Relaxed structures: Ta4Cr3

In Ta4Cr3, one Ta atom in 16 (15-fold site) was replaced by V, Nb or W. All runs used one cell of 28 atoms, in which the atoms and the lattice relaxed.

Ta4Cr3 (Cmmm), relaxed in r2SCAN:
{"group": "Cmmm", "cell": {"a": 4.867, "b": 8.427, "c": 5.236}, "sites": [["Cr", "2c", 0, 0.5, 0.5], ["Cr", "4f", 0.25, 0.25, 0.5], ["Ta", "4i", 0, 0.3334, 0], ["Ta", "4k", 0, 0, 0.2478]]}

Ta4Cr3 (started in Cmmm), relaxed in PBEsol:
{"group": "P6/mmm", "cell": {"a": 4.842, "c": 5.194}, "sites": [["Cr", "3g", 0, 0.5, 0.5], ["Ta", "2c", "1/3", "2/3", 0], ["Ta", "2e", 0, 0, 0.248]]}

Ta4Cr3 (Cmmm), relaxed in HSE06:
{"group": "Cmmm", "cell": {"a": 4.834, "b": 8.365, "c": 5.278}, "sites": [["Cr", "2c", 0, 0.5, 0.5], ["Cr", "4f", 0.25, 0.25, 0.5], ["Ta", "4i", 0, 0.3333, 0], ["Ta", "4k", 0, 0, 0.2483]]}

Ta4Cr3 (Cmmm), relaxed in HISS:
{"group": "Cmmm", "cell": {"a": 4.803, "b": 8.315, "c": 5.308}, "sites": [["Cr", "2c", 0, 0.5, 0.5], ["Cr", "4f", 0.25, 0.25, 0.5], ["Ta", "4i", 0, 0.3333, 0], ["Ta", "4k", 0, 0, 0.2478]]}

V substituting for Ta (15-fold site) in Ta4Cr3 (Cmmm), 1 in 16, relaxed in r2SCAN:
{"group": "Fmm2", "cell": {"a": 9.7, "b": 10.458, "c": 16.796}, "sites": [["Cr", "8b", 0.25, 0.25, 0.4998], ["Cr", "8c", 0, 0.2493, 0.7503], ["Cr", "16e", 0.1247, 0.2494, 0.8748], ["Cr", "16e", 0.125, 0.2499, 0.6252], ["Ta", "4a", 0, 0, 0.1666], ["Ta", "4a", 0, 0, 0.3337], ["Ta", "4a", 0, 0, 0.6693], ["Ta", "8c", 0, 0.1237, 0.9992], ["Ta", "8c", 0, 0.1238, 0.4998], ["Ta", "8d", 0.246, 0, 0.9154], ["Ta", "8d", 0.2494, 0, 0.5831], ["Ta", "16e", 0.2491, 0.1236, 0.7505], ["V", "4a", 0, 0, 0.8333]]}

V substituting for Ta (15-fold site) in Ta4Cr3 (Cmmm), 1 in 16, relaxed in PBEsol:
{"group": "Fmm2", "cell": {"a": 9.651, "b": 10.371, "c": 16.717}, "sites": [["Cr", "8b", 0.25, 0.25, 0.4999], ["Cr", "8c", 0, 0.2493, 0.7503], ["Cr", "16e", 0.1247, 0.2493, 0.8748], ["Cr", "16e", 0.125, 0.2499, 0.6252], ["Ta", "4a", 0, 0, 0.1666], ["Ta", "4a", 0, 0, 0.3337], ["Ta", "4a", 0, 0, 0.6694], ["Ta", "8c", 0, 0.1238, 0.9992], ["Ta", "8c", 0, 0.1239, 0.4998], ["Ta", "8d", 0.2459, 0, 0.9154], ["Ta", "8d", 0.2493, 0, 0.5831], ["Ta", "16e", 0.249, 0.1238, 0.7505], ["V", "4a", 0, 0, 0.8333]]}

V substituting for Ta (15-fold site) in Ta4Cr3 (Cmmm), 1 in 16, relaxed in HSE06:
{"group": "Fmm2", "cell": {"a": 9.629, "b": 10.547, "c": 16.665}, "sites": [["Cr", "8b", 0.25, 0.25, 0.4998], ["Cr", "8c", 0, 0.2493, 0.7503], ["Cr", "16e", 0.1248, 0.2494, 0.8747], ["Cr", "16e", 0.125, 0.25, 0.6252], ["Ta", "4a", 0, 0, 0.1665], ["Ta", "4a", 0, 0, 0.3337], ["Ta", "4a", 0, 0, 0.6696], ["Ta", "8c", 0, 0.1239, 0.9991], ["Ta", "8c", 0, 0.1242, 0.4998], ["Ta", "8d", 0.2455, 0, 0.9152], ["Ta", "8d", 0.2494, 0, 0.5832], ["Ta", "16e", 0.2489, 0.1238, 0.7506], ["V", "4a", 0, 0, 0.8333]]}

V substituting for Ta (15-fold site) in Ta4Cr3 (Cmmm), 1 in 16, relaxed in HISS:
{"group": "Fmm2", "cell": {"a": 9.568, "b": 10.613, "c": 16.561}, "sites": [["Cr", "8b", 0.25, 0.25, 0.4998], ["Cr", "8c", 0, 0.2494, 0.7503], ["Cr", "16e", 0.1249, 0.2493, 0.8749], ["Cr", "16e", 0.125, 0.2499, 0.1251], ["Ta", "4a", 0, 0, 0.1664], ["Ta", "4a", 0, 0, 0.3337], ["Ta", "4a", 0, 0, 0.6698], ["Ta", "8c", 0, 0.1234, 0.9992], ["Ta", "8c", 0, 0.1237, 0.4998], ["Ta", "8d", 0.2453, 0, 0.9152], ["Ta", "8d", 0.2493, 0, 0.5832], ["Ta", "16e", 0.2492, 0.1235, 0.7505], ["V", "4a", 0, 0, 0.8334]]}

Nb substituting for Ta (15-fold site) in Ta4Cr3 (Cmmm), 1 in 16, relaxed in r2SCAN:
{"group": "Fmm2", "cell": {"a": 9.733, "b": 10.481, "c": 16.853}, "sites": [["Cr", "8b", 0.25, 0.25, 0.4998], ["Cr", "8c", 0, 0.2496, 0.2501], ["Cr", "16e", 0.125, 0.2499, 0.625], ["Cr", "16e", 0.1251, 0.2495, 0.3751], ["Nb", "4a", 0, 0, 0.8333], ["Ta", "4a", 0, 0, 0.1667], ["Ta", "4a", 0, 0, 0.3334], ["Ta", "4a", 0, 0, 0.667], ["Ta", "8c", 0, 0.1238, 0.5001], ["Ta", "8c", 0, 0.1241, 0.0005], ["Ta", "8d", 0.2495, 0, 0.9165], ["Ta", "8d", 0.2499, 0, 0.5832], ["Ta", "16e", 0.2494, 0.124, 0.2497]]}

Nb substituting for Ta (15-fold site) in Ta4Cr3 (Cmmm), 1 in 16, relaxed in PBEsol:
{"group": "Fmm2", "cell": {"a": 9.682, "b": 10.394, "c": 16.773}, "sites": [["Cr", "8b", 0.25, 0.25, 0.4999], ["Cr", "8c", 0, 0.2497, 0.2501], ["Cr", "16e", 0.125, 0.2499, 0.625], ["Cr", "16e", 0.1251, 0.2496, 0.375], ["Nb", "4a", 0, 0, 0.8333], ["Ta", "4a", 0, 0, 0.1666], ["Ta", "4a", 0, 0, 0.3334], ["Ta", "4a", 0, 0, 0.667], ["Ta", "8c", 0, 0.1239, 0.5001], ["Ta", "8c", 0, 0.1241, 0.0004], ["Ta", "8d", 0.2494, 0, 0.9166], ["Ta", "8d", 0.2499, 0, 0.5832], ["Ta", "16e", 0.2495, 0.1241, 0.2498]]}

Nb substituting for Ta (15-fold site) in Ta4Cr3 (Cmmm), 1 in 16, relaxed in HSE06:
{"group": "Fmm2", "cell": {"a": 9.664, "b": 10.564, "c": 16.726}, "sites": [["Cr", "8b", 0.25, 0.25, 0.4996], ["Cr", "8c", 0, 0.2497, 0.2504], ["Cr", "16e", 0.125, 0.25, 0.625], ["Cr", "16e", 0.1251, 0.2496, 0.3751], ["Nb", "4a", 0, 0, 0.8334], ["Ta", "4a", 0, 0, 0.1667], ["Ta", "4a", 0, 0, 0.3335], ["Ta", "4a", 0, 0, 0.6671], ["Ta", "8c", 0, 0.124, 0.5003], ["Ta", "8c", 0, 0.1242, 0.0007], ["Ta", "8d", 0.2493, 0, 0.9164], ["Ta", "8d", 0.2498, 0, 0.5832], ["Ta", "16e", 0.2494, 0.1242, 0.2495]]}

Nb substituting for Ta (15-fold site) in Ta4Cr3 (Cmmm), 1 in 16, relaxed in HISS:
{"group": "Fmm2", "cell": {"a": 9.602, "b": 10.624, "c": 16.628}, "sites": [["Cr", "8b", 0.25, 0.25, 0.4995], ["Cr", "8c", 0, 0.2497, 0.2504], ["Cr", "16e", 0.125, 0.2499, 0.625], ["Cr", "16e", 0.1251, 0.2496, 0.3751], ["Nb", "4a", 0, 0, 0.8334], ["Ta", "4a", 0, 0, 0.1667], ["Ta", "4a", 0, 0, 0.3335], ["Ta", "4a", 0, 0, 0.6672], ["Ta", "8c", 0, 0.1238, 0.5004], ["Ta", "8c", 0, 0.1241, 0.001], ["Ta", "8d", 0.2492, 0, 0.9163], ["Ta", "8d", 0.2498, 0, 0.5832], ["Ta", "16e", 0.2491, 0.124, 0.2493]]}

W substituting for Ta (15-fold site) in Ta4Cr3 (Cmmm), 1 in 16, relaxed in r2SCAN:
{"group": "Fmm2", "cell": {"a": 9.735, "b": 10.411, "c": 16.858}, "sites": [["Cr", "8b", 0.25, 0.25, 0.4999], ["Cr", "8c", 0, 0.2485, 0.7503], ["Cr", "16e", 0.1248, 0.2489, 0.8748], ["Cr", "16e", 0.125, 0.2497, 0.6251], ["Ta", "4a", 0, 0, 0.1667], ["Ta", "4a", 0, 0, 0.3334], ["Ta", "4a", 0, 0, 0.6683], ["Ta", "8c", 0, 0.124, 0.9997], ["Ta", "8c", 0, 0.1242, 0.4998], ["Ta", "8d", 0.2477, 0, 0.9159], ["Ta", "8d", 0.2499, 0, 0.5832], ["Ta", "16e", 0.2499, 0.124, 0.7502], ["W", "4a", 0, 0, 0.8334]]}

W substituting for Ta (15-fold site) in Ta4Cr3 (Cmmm), 1 in 16, relaxed in PBEsol:
{"group": "Fmm2", "cell": {"a": 9.686, "b": 10.33, "c": 16.779}, "sites": [["Cr", "8b", 0.25, 0.25, 0.4999], ["Cr", "8c", 0, 0.2485, 0.7502], ["Cr", "16e", 0.1248, 0.2488, 0.8748], ["Cr", "16e", 0.125, 0.2497, 0.6251], ["Ta", "4a", 0, 0, 0.1667], ["Ta", "4a", 0, 0, 0.3334], ["Ta", "4a", 0, 0, 0.6682], ["Ta", "8c", 0, 0.1241, 0.9997], ["Ta", "8c", 0, 0.1243, 0.4998], ["Ta", "8d", 0.2479, 0, 0.9159], ["Ta", "8d", 0.2499, 0, 0.5832], ["Ta", "16e", 0.2498, 0.1241, 0.7503], ["W", "4a", 0, 0, 0.8334]]}

W substituting for Ta (15-fold site) in Ta4Cr3 (Cmmm), 1 in 16, relaxed in HSE06:
{"group": "Fmm2", "cell": {"a": 9.673, "b": 10.481, "c": 16.745}, "sites": [["Cr", "8b", 0.25, 0.25, 0.4998], ["Cr", "8c", 0, 0.2485, 0.7504], ["Cr", "16e", 0.1249, 0.2489, 0.8748], ["Cr", "16e", 0.1251, 0.2496, 0.6251], ["Ta", "4a", 0, 0, 0.1667], ["Ta", "4a", 0, 0, 0.3335], ["Ta", "4a", 0, 0, 0.6684], ["Ta", "8c", 0, 0.1244, 0.9999], ["Ta", "8c", 0, 0.1245, 0.5], ["Ta", "8d", 0.2475, 0, 0.9157], ["Ta", "8d", 0.2499, 0, 0.5832], ["Ta", "16e", 0.25, 0.1243, 0.7501], ["W", "4a", 0, 0, 0.8334]]}

W substituting for Ta (15-fold site) in Ta4Cr3 (Cmmm), 1 in 16, relaxed in HISS:
{"group": "Fmm2", "cell": {"a": 9.599, "b": 10.589, "c": 16.621}, "sites": [["Cr", "8b", 0.25, 0.25, 0.4997], ["Cr", "8c", 0, 0.249, 0.7503], ["Cr", "16e", 0.1248, 0.2492, 0.8749], ["Cr", "16e", 0.1249, 0.2498, 0.6251], ["Ta", "4a", 0, 0, 0.1665], ["Ta", "4a", 0, 0, 0.3335], ["Ta", "4a", 0, 0, 0.6685], ["Ta", "8c", 0, 0.1237, 0.0001], ["Ta", "8c", 0, 0.1238, 0.4998], ["Ta", "8d", 0.2471, 0, 0.9158], ["Ta", "8d", 0.2497, 0, 0.5833], ["Ta", "16e", 0.2491, 0.1238, 0.25], ["W", "4a", 0, 0, 0.8333]]}
